Relaxed structures: RbMgSbBr6

Films of RbMgSbBr6 with (11-20) faces were cut to different thicknesses. Each has the bulk's composition, and bare surfaces. Indices refer to the conventional cell of the ordered crystal (P312). The in-plane lattice was held at the bulk's, and all atoms relaxed.

RbMgSbBr6 (P312), relaxed in PBEsol:
{"group": "P312", "cell": {"a": 7.052, "c": 7.601}, "sites": [["Br", "6l", 0.0146, 0.3757, 0.2927], ["Mg", "1d", "1/3", "2/3", 0.5], ["Rb", "1a", 0, 0, 0], ["Sb", "1f", "2/3", "1/3", 0.5]]}

RbMgSbBr6 (P312), relaxed in r2SCAN+D3(BJ):
{"group": "P312", "cell": {"a": 7.095, "c": 7.387}, "sites": [["Br", "6l", 0.0147, 0.3784, 0.2858], ["Mg", "1d", "1/3", "2/3", 0.5], ["Rb", "1a", 0, 0, 0], ["Sb", "1f", "2/3", "1/3", 0.5]]}

The (11-20) surface of RbMgSbBr6 (P312), 3.5 Å film, relaxed in HSE06:
9
Lattice="7.7239 0 0 0 12.3559 0 0 0 15.7527" pbc="T T F"
Br 4.752 0.241 6.176
Br 2.102 3.312 6.78
Br 1.995 8.947 7.057
Mg 3.862 2.038 7.876
Rb 0 5.618 7.876
Sb 3.862 10.589 7.876
Br 5.729 8.947 8.696
Br 5.622 3.312 8.972
Br 2.972 0.241 9.577

The (11-20) surface of RbMgSbBr6 (P312), 3.5 Å film, relaxed in PBEsol:
9
Lattice="7.6006 0 0 0 12.2152 0 0 0 15.7527" pbc="T T F"
Br 4.632 0.221 6.155
Br 2.018 3.282 6.806
Br 1.869 8.829 7.133
Mg 3.8 2.02 7.876
Rb 0 5.623 7.876
Sb 3.8 10.446 7.876
Br 5.732 8.829 8.62
Br 5.583 3.282 8.947
Br 2.968 0.221 9.597

The (11-20) surface of RbMgSbBr6 (P312), 3.5 Å film, relaxed in r2SCAN:
9
Lattice="7.6446 0 0 0 12.3147 0 0 0 15.7527" pbc="T T F"
Br 4.694 0.231 6.167
Br 2.036 3.297 6.816
Br 1.918 8.894 7.088
Mg 3.822 2.03 7.876
Rb 0 5.695 7.876
Sb 3.822 10.534 7.876
Br 5.727 8.894 8.665
Br 5.608 3.297 8.936
Br 2.95 0.231 9.586

The (11-20) surface of RbMgSbBr6 (P312), 7.1 Å film, relaxed in HSE06:
18
Lattice="7.7239 0 0 0 12.3559 0 0 0 19.2789" pbc="T T F"
Br 2.013 3.604 6.501
Br 1.747 8.432 7.259
Br 1.418 12.157 7.296
Sb 3.351 10.359 7.825
Br 5.007 0.621 7.951
Mg 2.874 1.935 8.028
Rb 0.622 5.521 8.883
Br 5.608 8.599 8.872
Br 4.916 4.372 8.981
Br 2.808 10.55 10.298
Br 2.116 2.421 10.407
Rb 7.102 11.699 10.395
Br 2.717 6.799 11.328
Mg 4.85 8.113 11.251
Sb 4.373 4.181 11.454
Br 5.977 2.255 12.02
Br 6.306 5.979 11.983
Br 5.711 9.782 12.777

The (11-20) surface of RbMgSbBr6 (P312), 7.1 Å film, relaxed in PBEsol:
18
Lattice="7.6006 0 0 0 12.2152 0 0 0 19.2789" pbc="T T F"
Br 1.886 3.506 6.51
Br 1.735 8.311 7.363
Br 1.37 12.063 7.5
Sb 3.357 10.261 7.901
Br 4.973 0.579 8.06
Mg 2.873 1.984 8.12
Rb 0.52 5.437 8.818
Br 5.59 8.548 8.794
Br 4.701 4.279 8.853
Br 2.9 10.386 10.426
Br 2.011 2.44 10.485
Rb 7.081 11.544 10.461
Br 2.628 6.687 11.219
Mg 4.728 8.092 11.159
Sb 4.244 4.153 11.378
Br 6.23 5.956 11.779
Br 5.866 2.204 11.916
Br 5.715 9.614 12.769

The (11-20) surface of RbMgSbBr6 (P312), 7.1 Å film, relaxed in r2SCAN:
18
Lattice="7.6446 0 0 0 12.3147 0 0 0 19.2789" pbc="T T F"
Br 1.897 3.568 6.482
Br 1.402 12.086 7.326
Br 1.823 8.347 7.375
Sb 3.4 10.33 7.856
Br 4.987 0.675 7.975
Mg 2.815 1.941 8.023
Br 4.736 4.416 8.93
Rb 0.54 5.484 8.898
Br 5.657 8.569 8.886
Br 2.909 10.573 10.349
Br 1.987 2.412 10.393
Rb 7.105 11.642 10.381
Br 2.657 6.833 11.304
Mg 4.829 8.098 11.256
Sb 4.245 4.172 11.423
Br 5.821 2.19 11.904
Br 6.243 5.928 11.953
Br 5.748 9.725 12.797

The (11-20) surface of RbMgSbBr6 (P312), 10.6 Å film, relaxed in HSE06:
27
Lattice="7.7239 0 0 0 12.3559 0 0 0 22.8051" pbc="T T F"
Br 3.098 3.421 6.045
Br 1.898 8.549 6.822
Br 1.949 12.347 7.146
Rb 0.707 5.224 7.562
Sb 3.503 10.313 7.863
Mg 3.656 2.071 8.009
Br 5.28 0.267 8.746
Br 5.361 4.023 9.059
Br 5.303 8.478 9.281
Br 1.984 2.621 9.91
Br 2.311 10.235 10.173
Br 2.264 6.328 10.491
Rb 0 0.285 11.403
Sb 3.862 4.32 11.403
Mg 3.862 8.27 11.403
Br 5.459 6.328 12.314
Br 5.412 10.235 12.632
Br 5.74 2.621 12.895
Br 2.42 8.478 13.524
Br 2.363 4.023 13.746
Br 2.444 0.267 14.059
Mg 4.068 2.071 14.796
Sb 4.221 10.313 14.943
Rb 7.017 5.224 15.243
Br 5.774 12.347 15.659
Br 5.826 8.549 15.983
Br 4.626 3.421 16.76

The (11-20) surface of RbMgSbBr6 (P312), 10.6 Å film, relaxed in PBEsol:
27
Lattice="7.6006 0 0 0 12.2152 0 0 0 22.8051" pbc="T T F"
Br 3.145 3.424 6.092
Br 1.792 8.434 6.914
Br 1.901 0.061 7.218
Rb 0.769 5.159 7.597
Sb 3.453 10.188 7.928
Mg 3.63 2.017 8.035
Br 5.232 0.187 8.808
Br 5.361 3.896 9.116
Br 5.23 8.374 9.254
Br 1.957 2.613 9.933
Br 2.258 10.138 10.256
Br 2.183 6.303 10.495
Rb 0 0.312 11.403
Sb 3.8 4.276 11.403
Mg 3.8 8.19 11.403
Br 5.418 6.303 12.311
Br 5.342 10.138 12.549
Br 5.644 2.613 12.872
Br 2.37 8.374 13.551
Br 2.24 3.896 13.689
Br 2.369 0.187 13.997
Mg 3.97 2.017 14.77
Sb 4.148 10.188 14.877
Rb 6.831 5.159 15.208
Br 5.699 0.061 15.587
Br 5.808 8.434 15.891
Br 4.455 3.424 16.713

The (11-20) surface of RbMgSbBr6 (P312), 10.6 Å film, relaxed in r2SCAN:
27
Lattice="7.6446 0 0 0 12.3147 0 0 0 22.8051" pbc="T T F"
Br 3.101 3.422 6.062
Br 1.833 8.492 6.886
Br 1.895 0.015 7.184
Rb 0.682 5.204 7.572
Sb 3.472 10.268 7.88
Mg 3.609 2.05 8.024
Br 5.233 0.246 8.801
Br 5.346 3.991 9.074
Br 5.278 8.443 9.264
Br 1.94 2.625 9.925
Br 2.288 10.213 10.212
Br 2.215 6.341 10.474
Rb 0 0.269 11.403
Sb 3.822 4.319 11.403
Mg 3.822 8.25 11.403
Br 5.43 6.341 12.331
Br 5.356 10.213 12.594
Br 5.705 2.625 12.88
Br 2.367 8.443 13.541
Br 2.299 3.991 13.731
Br 2.411 0.246 14.004
Mg 4.035 2.05 14.782
Sb 4.173 10.268 14.925
Rb 6.963 5.204 15.233
Br 5.749 0.015 15.621
Br 5.812 8.492 15.92
Br 4.543 3.422 16.744

The (11-20) surface of RbMgSbBr6 (P312), 14.1 Å film, relaxed in HSE06:
36
Lattice="7.7239 0 0 0 12.3559 0 0 0 26.3313" pbc="T T F"
Br 2.08 3.5 6.174
Br 0.91 8.584 7.24
Br 1.053 12.287 7.391
Sb 2.776 10.25 7.878
Br 4.645 0.331 8.041
Mg 2.773 2.015 7.963
Rb 0.053 5.339 8.086
Br 4.677 8.309 8.916
Br 4.709 3.965 9.042
Br 1.483 2.555 10.128
Br 2.149 10.397 10.379
Rb 6.902 0.084 10.506
Br 1.895 6.449 10.808
Mg 3.797 8.229 11.363
Sb 3.546 4.251 11.47
Br 5.296 6.165 12.199
Br 5.536 9.947 12.304
Br 5.26 2.369 12.624
Br 2.464 8.547 13.707
Br 2.188 3.769 14.027
Br 2.428 12.343 14.133
Sb 4.178 10.429 14.862
Mg 3.927 2.051 14.968
Br 5.829 0.271 15.523
Rb 0.822 6.262 15.826
Br 5.575 4.22 15.952
Br 6.241 8.733 16.204
Br 3.014 10.143 17.289
Br 3.047 2.132 17.415
Rb 7.671 11.517 18.246
Br 3.079 6.509 18.29
Mg 4.951 8.193 18.368
Sb 4.948 4.072 18.454
Br 6.671 6.109 18.941
Br 6.814 2.406 19.091
Br 5.644 9.678 20.158

The (11-20) surface of RbMgSbBr6 (P312), 14.1 Å film, relaxed in PBEsol:
36
Lattice="7.6006 0 0 0 12.2152 0 0 0 26.3313" pbc="T T F"
Br 2.055 3.444 6.215
Br 0.799 8.483 7.446
Br 1.02 12.205 7.53
Mg 2.795 2.011 8.035
Sb 2.734 10.136 8.008
Br 4.612 0.237 8.115
Rb 0.088 5.247 8.12
Br 4.682 3.847 9.007
Br 4.666 8.264 8.999
Br 1.463 2.56 10.195
Br 2.154 10.31 10.54
Rb 6.838 0.066 10.561
Br 1.848 6.386 10.812
Mg 3.743 8.143 11.425
Sb 3.492 4.207 11.467
Br 5.275 6.127 12.218
Br 5.489 9.861 12.407
Br 5.191 2.298 12.6
Br 2.409 8.405 13.731
Br 2.112 3.753 13.925
Br 2.325 0.019 14.113
Mg 3.858 2.036 14.906
Sb 4.109 10.315 14.864
Br 5.753 0.278 15.519
Br 5.447 4.202 15.791
Rb 0.762 6.173 15.771
Br 6.137 8.667 16.136
Br 2.934 2.156 17.332
Br 2.919 9.955 17.324
Br 2.989 6.344 18.216
Rb 7.512 11.355 18.211
Sb 4.866 4.028 18.324
Mg 4.806 8.118 18.297
Br 6.581 6.097 18.801
Br 6.801 2.375 18.885
Br 5.546 9.551 20.117

The (11-20) surface of RbMgSbBr6 (P312), 14.1 Å film, relaxed in r2SCAN:
36
Lattice="7.6446 0 0 0 12.3147 0 0 0 26.3313" pbc="T T F"
Br 2.055 3.477 6.182
Br 0.858 8.555 7.38
Br 1.041 12.269 7.452
Sb 2.769 10.218 7.937
Mg 2.776 2.031 7.997
Br 4.633 0.312 8.106
Rb 0.04 5.324 8.103
Br 4.67 3.943 9.01
Br 4.699 8.286 8.962
Br 1.443 2.578 10.152
Br 2.194 10.397 10.469
Rb 6.894 0.046 10.555
Br 1.861 6.456 10.805
Mg 3.791 8.193 11.403
Sb 3.5 4.241 11.465
Br 5.298 6.142 12.225
Br 5.548 9.901 12.369
Br 5.189 2.308 12.588
Br 2.456 8.465 13.743
Br 2.097 3.744 13.963
Br 2.346 12.299 14.106
Mg 3.853 2.036 14.928
Sb 4.145 10.398 14.866
Br 5.784 0.298 15.526
Rb 0.751 6.204 15.776
Br 5.451 4.239 15.863
Br 6.201 8.735 16.18
Br 2.974 10.1 17.321
Br 2.946 2.129 17.369
Br 3.012 6.47 18.225
Rb 7.605 11.481 18.228
Mg 4.869 8.188 18.334
Sb 4.876 4.061 18.394
Br 6.604 6.112 18.879
Br 6.786 2.397 18.951
Br 5.589 9.634 20.149
